Relaxed structures: Cd3Zn2S3Se2

Films of Cd3Zn2S3Se2 with (11-20) faces were cut to different thicknesses. Each has the bulk's composition, and bare surfaces. Indices refer to the conventional cell of the ordered crystal (R3m). The in-plane lattice was held at the bulk's, and all atoms relaxed.

Cd3Zn2S3Se2 (R3m), relaxed in r2SCAN:
{"group": "R3m", "cell": {"a": 4.08, "c": 50.539}, "sites": [["Cd", "3a", 0, 0, 0.3995], ["Cd", "3a", 0, 0, 0.6011], ["Cd", "3a", 0, 0, 0.8012], ["S", "3a", 0, 0, 0.0481], ["S", "3a", 0, 0, 0.4496], ["S", "3a", 0, 0, 0.8515], ["Se", "3a", 0, 0, 0.246], ["Se", "3a", 0, 0, 0.6532], ["Zn", "3a", 0, 0, 0.0022], ["Zn", "3a", 0, 0, 0.1977]]}

Cd3Zn2S3Se2 (R3m), relaxed in PBEsol:
{"group": "R3m", "cell": {"a": 4.049, "c": 50.109}, "sites": [["Cd", "3a", 0, 0, 0.1989], ["Cd", "3a", 0, 0, 0.3989], ["Cd", "3a", 0, 0, 0.6005], ["S", "3a", 0, 0, 0.1486], ["S", "3a", 0, 0, 0.5504], ["S", "3a", 0, 0, 0.9517], ["Se", "3a", 0, 0, 0.3468], ["Se", "3a", 0, 0, 0.754], ["Zn", "3a", 0, 0, 0.8025], ["Zn", "3a", 0, 0, 0.9978]]}

The (11-20) surface of Cd3Zn2S3Se2 (R3m), 4.0 Å film, relaxed in r2SCAN:
20
Lattice="17.0112 0.0015 0 -0.979 6.998 0 0 0 15.0267" pbc="T T F"
Se 4.252 1.711 6.117
S 11.225 0.124 6.299
S 14.294 3.026 6.306
Se 0.041 5.723 6.358
S 7.045 4.373 6.611
Cd 13.436 0.863 7.145
Zn 6.324 2.283 7.153
Zn 16.312 3.585 7.167
Cd 2.371 6.528 7.186
Cd 9.345 5.028 7.261
Cd 9.835 1.529 7.765
Cd 2.861 3.029 7.841
Zn 16.802 0.086 7.858
Cd 12.946 4.362 7.88
Zn 5.834 5.782 7.875
S 7.534 0.874 8.417
Se 0.53 2.224 8.668
S 10.736 3.623 8.727
S 13.805 6.525 8.719
Se 3.762 5.21 8.91

The (11-20) surface of Cd3Zn2S3Se2 (R3m), 4.0 Å film, relaxed in PBEsol:
20
Lattice="16.8657 -0.0016 0 -0.9719 6.9458 0 0 0 15.0267" pbc="T T F"
Se 4.214 1.693 6.118
S 11.121 0.131 6.297
S 14.166 2.995 6.306
Se 0.041 5.68 6.34
S 6.985 4.349 6.587
Cd 13.319 0.847 7.152
Zn 6.276 2.27 7.161
Zn 16.174 3.554 7.177
Cd 2.352 6.47 7.189
Cd 9.266 4.992 7.257
Zn 16.661 0.081 7.848
Cd 9.752 1.519 7.769
Cd 2.838 2.997 7.838
Cd 12.833 4.319 7.873
Zn 5.79 5.743 7.867
S 7.472 0.876 8.441
Se 0.527 2.207 8.686
S 10.636 3.604 8.729
S 13.68 6.468 8.718
Se 3.728 5.166 8.91

The (11-20) surface of Cd3Zn2S3Se2 (R3m), 6.1 Å film, relaxed in r2SCAN:
30
Lattice="17.0112 0.0015 0 -0.979 6.998 0 0 0 17.0516" pbc="T T F"
Se 4.206 1.83 6.179
S 11.025 0.327 6.325
S 14.179 3.152 6.33
Se -0.151 5.899 6.385
S 6.98 4.421 6.571
Cd 13.382 0.866 6.796
Cd 9.354 5.027 6.843
Cd 2.332 6.481 6.752
Zn 16.291 3.649 6.937
Zn 6.398 2.264 7.004
S 7.511 0.897 8.526
Cd 10.087 1.242 8.526
Se 0.521 2.294 8.526
Cd 3.205 2.62 8.525
S 10.7 3.72 8.526
Cd 13.24 4.068 8.526
Se 3.744 5.195 8.526
Zn 6.191 5.462 8.526
S 13.701 6.574 8.525
Zn 16.047 6.823 8.526
Zn 6.397 2.264 10.047
Zn 16.291 3.649 10.115
Cd 9.355 5.027 10.209
Cd 13.382 0.867 10.255
Cd 2.332 6.48 10.299
S 6.982 4.422 10.481
S 11.025 0.326 10.726
S 14.18 3.152 10.72
Se -0.151 5.899 10.666
Se 4.206 1.829 10.871

The (11-20) surface of Cd3Zn2S3Se2 (R3m), 6.1 Å film, relaxed in PBEsol:
30
Lattice="16.8657 -0.0016 0 -0.9719 6.9458 0 0 0 17.0516" pbc="T T F"
Se 4.164 1.82 6.185
S 10.924 0.33 6.328
S 14.05 3.131 6.338
Se -0.159 5.858 6.383
S 6.918 4.394 6.569
Cd 13.259 0.866 6.833
Cd 2.302 6.442 6.785
Cd 9.27 4.998 6.879
Zn 6.345 2.243 7.029
Zn 16.153 3.615 6.962
S 7.463 0.877 8.527
Cd 10.013 1.222 8.526
Se 0.533 2.261 8.525
Cd 3.192 2.588 8.525
S 10.613 3.683 8.526
Cd 13.132 4.025 8.525
Se 3.714 5.152 8.526
Zn 6.151 5.416 8.526
S 13.583 6.513 8.525
Zn 15.917 6.754 8.526
Zn 6.346 2.242 10.025
Zn 16.153 3.615 10.089
Cd 13.259 0.866 10.218
Cd 9.269 4.997 10.172
Cd 2.302 6.443 10.266
S 6.917 4.393 10.482
S 10.924 0.33 10.723
S 14.05 3.131 10.713
Se -0.159 5.858 10.668
Se 4.165 1.82 10.864

The (11-20) surface of Cd3Zn2S3Se2 (R3m), 8.1 Å film, relaxed in r2SCAN:
40
Lattice="17.0112 0.0015 0 -0.979 6.998 0 0 0 19.0765" pbc="T T F"
Se 4.259 1.795 6.053
S 11.059 0.301 6.244
S 14.165 3.147 6.27
Se -0.129 5.893 6.371
S 6.965 4.432 6.651
Cd 13.368 0.895 6.901
Cd 2.326 6.539 6.87
Zn 16.231 3.681 7.001
Cd 9.318 5.085 7.006
Zn 6.344 2.282 7.114
Cd 3.07 2.723 8.198
Cd 10.028 1.304 8.306
Cd 13.147 4.128 8.345
Zn 16.017 6.89 8.409
Zn 6.139 5.534 8.501
S 7.498 0.934 8.578
Se 0.454 2.339 8.564
S 10.64 3.747 8.637
Se 3.702 5.235 8.632
S 13.696 6.597 8.583
S 11.13 0.248 10.439
Se 4.191 1.737 10.444
S 14.185 3.098 10.493
S 7.008 4.433 10.498
Se -0.035 5.837 10.511
Zn 6.628 2.035 10.576
Cd 13.637 0.628 10.732
Zn 16.506 3.39 10.667
Cd 9.539 4.803 10.77
Cd 2.581 6.222 10.877
Zn 5.854 5.781 11.962
Zn 16.72 0.183 12.073
Cd 9.808 1.586 12.071
Cd 2.816 3.04 12.207
Cd 12.878 4.393 12.176
S 7.455 0.933 12.426
Se 0.361 2.396 12.706
S 10.569 3.8 12.832
S 13.673 6.646 12.808
Se 3.769 5.294 13.022

The (11-20) surface of Cd3Zn2S3Se2 (R3m), 8.1 Å film, relaxed in PBEsol:
40
Lattice="16.8657 -0.0016 0 -0.9719 6.9458 0 0 0 19.0765" pbc="T T F"
Se 4.22 1.783 6.067
S 10.956 0.3 6.26
S 14.033 3.124 6.284
Se -0.133 5.854 6.372
S 6.899 4.406 6.654
Cd 13.243 0.894 6.943
Cd 2.299 6.498 6.908
Zn 16.09 3.651 7.028
Cd 9.231 5.052 7.042
Zn 6.291 2.266 7.142
Cd 3.05 2.696 8.206
Cd 9.948 1.29 8.319
Cd 13.037 4.089 8.355
Zn 15.885 6.829 8.413
Zn 6.096 5.491 8.51
S 7.441 0.922 8.593
Se 0.458 2.316 8.578
S 10.55 3.714 8.645
Se 3.672 5.189 8.643
S 13.577 6.538 8.594
S 11.036 0.241 10.432
Se 4.157 1.717 10.433
S 14.063 3.065 10.482
S 6.955 4.395 10.484
Se -0.027 5.788 10.496
Zn 6.581 2.018 10.567
Cd 13.523 0.615 10.722
Zn 16.371 3.355 10.662
Cd 9.462 4.763 10.758
Cd 2.564 6.169 10.87
Zn 5.805 5.739 11.934
Zn 16.574 0.18 12.045
Cd 9.718 1.579 12.036
Cd 12.756 4.366 12.134
Cd 2.785 3.026 12.169
S 7.386 0.934 12.424
Se 0.353 2.382 12.704
S 10.471 3.772 12.815
S 13.545 6.596 12.793
Se 3.734 5.256 13.008
